Relaxed structures: SeO2

In SeO2, a fraction x of the Se atoms was replaced by Te. Every composition used one cell of 12 atoms with 4 of these sites, and the atoms and the lattice relaxed.

SeO2 (Pmc21), relaxed in SCAN+rVV10 (VASP):
{"group": "Pmc2_1", "cell": {"a": 5.085, "b": 4.461, "c": 7.331}, "sites": [["O", "2a", 0, 0.2651, 0.7008], ["O", "2b", 0.5, 0.3845, 0.4141], ["O", "4c", 0.2507, 0.1525, 0.0358], ["Se", "2a", 0, 0.1265, 0.4936], ["Se", "2b", 0.5, 0.2564, 0.8704]]}

TeSe3O8 (Pm), relaxed in rVV10 (our DFT code):
{"group": "Pm", "cell": {"a": 4.557, "b": 5.239, "c": 7.487, "beta": 90.36}, "sites": [["O", "1a", 0.2618, 0, 0.8035], ["O", "1a", 0.733, 0, 0.282], ["O", "1b", 0.385, 0.5, 0.0849], ["O", "1b", 0.6292, 0.5, 0.5806], ["O", "2c", 0.1636, 0.2526, 0.4735], ["O", "2c", 0.8488, 0.2535, 0.9583], ["Se", "1a", 0.1183, 0, 0.0085], ["Se", "1b", 0.2678, 0.5, 0.6296], ["Se", "1b", 0.7417, 0.5, 0.126], ["Te", "1a", 0.8384, 0, 0.5205]]}

TeSe3O8 (Pm), relaxed in SCAN+rVV10 (VASP):
{"group": "Pm", "cell": {"a": 4.475, "b": 5.125, "c": 7.374, "beta": 90.7}, "sites": [["O", "1a", 0.2558, 0, 0.8029], ["O", "1a", 0.7363, 0, 0.2814], ["O", "1b", 0.3833, 0.5, 0.0845], ["O", "1b", 0.6334, 0.5, 0.578], ["O", "2c", 0.1654, 0.2522, 0.4741], ["O", "2c", 0.8454, 0.2532, 0.9597], ["Se", "1a", 0.1154, 0, 0.0089], ["Se", "1b", 0.2714, 0.5, 0.6288], ["Se", "1b", 0.7419, 0.5, 0.1262], ["Te", "1a", 0.841, 0, 0.5209]]}

TeSe3O8 (Pm), relaxed in HSE06+D3(BJ) (our DFT code):
{"group": "Pm", "cell": {"a": 4.475, "b": 5.088, "c": 7.496, "beta": 90.44}, "sites": [["O", "1a", 0.2446, 0, 0.8037], ["O", "1a", 0.7449, 0, 0.2839], ["O", "1b", 0.3854, 0.5, 0.0853], ["O", "1b", 0.6328, 0.5, 0.5791], ["O", "2c", 0.1702, 0.253, 0.4765], ["O", "2c", 0.8408, 0.2526, 0.9626], ["Se", "1a", 0.108, 0, 0.0046], ["Se", "1b", 0.2738, 0.5, 0.6255], ["Se", "1b", 0.7406, 0.5, 0.1224], ["Te", "1a", 0.8479, 0, 0.5165]]}

TeSeO4 (Pmc21), unstable to distortion according to a learned potential, relaxed in rVV10 (our DFT code):
{"group": "Pmc2_1", "cell": {"a": 5.311, "b": 4.317, "c": 7.971}, "sites": [["O", "2a", 0, 0.2273, 0.7159], ["O", "2b", 0.5, 0.33, 0.4051], ["O", "4c", 0.2446, 0.1811, 0.0331], ["Se", "2a", 0, 0.111, 0.5137], ["Te", "2b", 0.5, 0.2505, 0.8494]]}

TeSeO4 (Pmc21), unstable to distortion according to a learned potential, relaxed in r2SCAN+rVV10 (VASP):
{"group": "Pmc2_1", "cell": {"a": 5.215, "b": 4.16, "c": 7.924}, "sites": [["O", "2a", 0, 0.2201, 0.7174], ["O", "2b", 0.5, 0.3217, 0.4061], ["O", "4c", 0.2436, 0.1885, 0.0304], ["Se", "2a", 0, 0.1101, 0.5156], ["Te", "2b", 0.5, 0.247, 0.8504]]}

TeSeO4 (Pmc21), unstable to distortion according to a learned potential, relaxed in SCAN+rVV10 (VASP):
{"group": "Pmc2_1", "cell": {"a": 5.216, "b": 4.131, "c": 7.966}, "sites": [["O", "2a", 0, 0.2139, 0.7185], ["O", "2b", 0.5, 0.3162, 0.4051], ["O", "4c", 0.2437, 0.1937, 0.03], ["Se", "2a", 0, 0.108, 0.5171], ["Te", "2b", 0.5, 0.2466, 0.8497]]}

TeSeO4 (Pmc21), unstable to distortion according to a learned potential, relaxed in HSE06+D3(BJ) (our DFT code):
{"group": "Pmc2_1", "cell": {"a": 5.174, "b": 4.263, "c": 7.873}, "sites": [["O", "2a", 0, 0.2246, 0.7138], ["O", "2b", 0.5, 0.3369, 0.4069], ["O", "4c", 0.2434, 0.1754, 0.0311], ["Se", "2a", 0, 0.1093, 0.5145], ["Te", "2b", 0.5, 0.249, 0.8531]]}

Te3SeO8 (Pm), unstable to distortion according to a learned potential, relaxed in rVV10 (our DFT code):
{"group": "Pm", "cell": {"a": 4.36, "b": 5.354, "c": 7.998, "beta": 90.91}, "sites": [["O", "1a", 0.2346, 0, 0.2291], ["O", "1a", 0.7796, 0, 0.7123], ["O", "1b", 0.3102, 0.5, 0.9089], ["O", "1b", 0.6705, 0.5, 0.4085], ["O", "2c", 0.1845, 0.2463, 0.5392], ["O", "2c", 0.8045, 0.2466, 0.0239], ["Se", "1a", 0.9015, 0, 0.512], ["Te", "1a", 0.1435, 0, 0.9998], ["Te", "1b", 0.2541, 0.5, 0.3553], ["Te", "1b", 0.728, 0.5, 0.8487]]}

Te3SeO8 (Pm), unstable to distortion according to a learned potential, relaxed in SCAN+rVV10 (VASP):
{"group": "Pm", "cell": {"a": 4.253, "b": 5.25, "c": 7.891, "beta": 90.79}, "sites": [["O", "1a", 0.2316, 0, 0.2292], ["O", "1a", 0.7815, 0, 0.7135], ["O", "1b", 0.3082, 0.5, 0.9102], ["O", "1b", 0.6725, 0.5, 0.4106], ["O", "2c", 0.1856, 0.2457, 0.5374], ["O", "2c", 0.8038, 0.2465, 0.0232], ["Se", "1a", 0.9, 0, 0.5124], ["Te", "1a", 0.1447, 0, 0.9997], ["Te", "1b", 0.2512, 0.5, 0.3552], ["Te", "1b", 0.7313, 0.5, 0.8489]]}

Te3SeO8 (Pm), unstable to distortion according to a learned potential, relaxed in HSE06+D3(BJ) (our DFT code):
{"group": "Pm", "cell": {"a": 4.311, "b": 5.22, "c": 7.859, "beta": 90.69}, "sites": [["O", "1a", 0.2362, 0, 0.2266], ["O", "1a", 0.7789, 0, 0.7102], ["O", "1b", 0.3183, 0.5, 0.9109], ["O", "1b", 0.6621, 0.5, 0.411], ["O", "2c", 0.1771, 0.2448, 0.5369], ["O", "2c", 0.8119, 0.2467, 0.0231], ["Se", "1a", 0.9014, 0, 0.5121], ["Te", "1a", 0.1427, 0, 0.9999], ["Te", "1b", 0.2523, 0.5, 0.3582], ["Te", "1b", 0.7301, 0.5, 0.8519]]}

TeO2 (Pmc21), unstable to distortion according to a learned potential, relaxed in r2SCAN+rVV10 (VASP):
{"group": "Pmc2_1", "cell": {"a": 5.335, "b": 4.323, "c": 7.759}, "sites": [["O", "2a", 0, 0.2134, 0.7268], ["O", "2b", 0.5, 0.3024, 0.414], ["O", "4c", 0.2495, 0.2053, 0.0309], ["Te", "2a", 0, 0.1157, 0.493], ["Te", "2b", 0.5, 0.2829, 0.8547]]}

TeO2 (Pmc21), unstable to distortion according to a learned potential, relaxed in SCAN+rVV10 (VASP):
{"group": "Pmc2_1", "cell": {"a": 5.333, "b": 4.296, "c": 7.8}, "sites": [["O", "2a", 0, 0.2068, 0.7283], ["O", "2b", 0.5, 0.295, 0.4128], ["O", "4c", 0.2493, 0.2125, 0.0306], ["Te", "2a", 0, 0.113, 0.4942], ["Te", "2b", 0.5, 0.2855, 0.854]]}

TeO2 (Pmc21), unstable to distortion according to a learned potential, relaxed in HSE06+D3(BJ) (our DFT code):
{"group": "Pmc2_1", "cell": {"a": 5.303, "b": 4.328, "c": 7.802}, "sites": [["O", "2a", 0, 0.2153, 0.7252], ["O", "2b", 0.5, 0.3062, 0.413], ["O", "4c", 0.2493, 0.2029, 0.0297], ["Te", "2a", 0, 0.1161, 0.4959], ["Te", "2b", 0.5, 0.2825, 0.8569]]}
